Computed properties of MnV2S6 (C2/m)

The starting structure is a calculated one from the Alexandria database (agm005757361).

Structure relaxed by rVV10 in our DFT code. Also run on that structure: r2SCAN+D3(BJ) (VASP).

Computing times, on virtual CPUs of a shared AMD EPYC server
Method | k-points | One run
rVV10 (our DFT code) | 10×5×10 | 84 s on 2 CPUs
r2SCAN+D3(BJ) (VASP) | 10×5×10 | not given
HSE06+D3(BJ) (VASP) | 6×3×6 | not given
PBEsol+DMFT (w2dynamics) | 12×6×12 | not given
One run is the wall time to compute the 9-atom cell from scratch, at fixed geometry with those k-points, plus any analysis of its bands, orbitals and charges, which differs between methods. DMFT's k-points and times are for primitive cells, which can have fewer atoms, and one run covers its bands and all the iterations of its loop.

The formation energy's elemental references include antiferromagnetic fcc Mn and the S8 molecule. The density of states is a broadened average over interpolated bands, and can be 20% or more from the value at the Fermi level itself. Bulk MnV2S6 was computed with parallel spins. At its relaxed geometry under rVV10, the lower of two antiparallel starts ends within 15 meV per magnetic atom, so the true order is left open. The geometry comes from the rVV10 functional, which tends to make lattice constants too large, by up to about 3%. The k-mesh alone can make changes of about 3% in the density of states, so its trend here is hardly resolved.

The crystal is monoclinic (C2/m). Its primitive cell in extended XYZ format, in Å:
9
Lattice="0 3.2268 0 -2.5584 0 6.5559 7.4917 -1.6134 0.1985" pbc="T T T"
S 2.274 0 0.575
S 2.659 1.613 6.179
S 1.112 0 3.78
S 3.821 1.613 2.974
S -1.832 1.613 5.01
S 6.766 0 1.744
V 3.467 0 4.698
V 1.466 1.613 2.056
Mn 0 0 0

At 0 K, rVV10 finds it unstable, with imaginary vibration at the zone centre (down to 119i cm⁻¹).

Method | Formation energy (eV/atom) | Spin moment per atom (μB) | Volume per atom (Å³) | Density of states at E_F (states/eV per atom)
rVV10 | −0.872 | 0.09 | 17.79 | 0.39
r2SCAN+D3(BJ) | n/a | 0.49 | n/a | 0.54

It has no band gap in rVV10, and the states at the Fermi level are mainly V d, S p and Mn d. Local-orbital LDA in the program CP2K has no result, as it failed a test of convergence. The hybrid HSE06+D3(BJ) in our DFT code has no result, as its electronic state failed the program's own checks. Dynamical mean-field theory (PBEsol+DMFT in w2dynamics; U = 6 eV and J = 0.76 eV on Mn d; U = 4.9 eV and J = 0.64 eV on V d; a static U of 3 eV on S p) describes the paramagnet at 600 K. Such results depend on U and J, and some true Mott insulators stay metals. The paramagnet is a metal whose quasiparticles are damped, so its mass enhancement is rough. It has a mass enhancement of 2.1 and unscreened d moments of up to 1.6 μB.